Relaxed structures: Cd3HgSTe3

In Cd3HgSTe3, a fraction x of the Te atoms was replaced by Se. Every composition used one cell of 8 atoms with 3 of these sites, and the atoms and the lattice relaxed.

Cd3HgSTe3 (R3m), relaxed in r2SCAN:
{"group": "R3m", "cell": {"a": 9.066, "c": 11.008}, "sites": [["Cd", "9b", 0.0334, 0.5167, 0.5006], ["Hg", "3a", 0, 0, 0.4845], ["S", "3a", 0, 0, 0.744], ["Te", "9b", 0.0116, 0.5058, 0.7565]]}
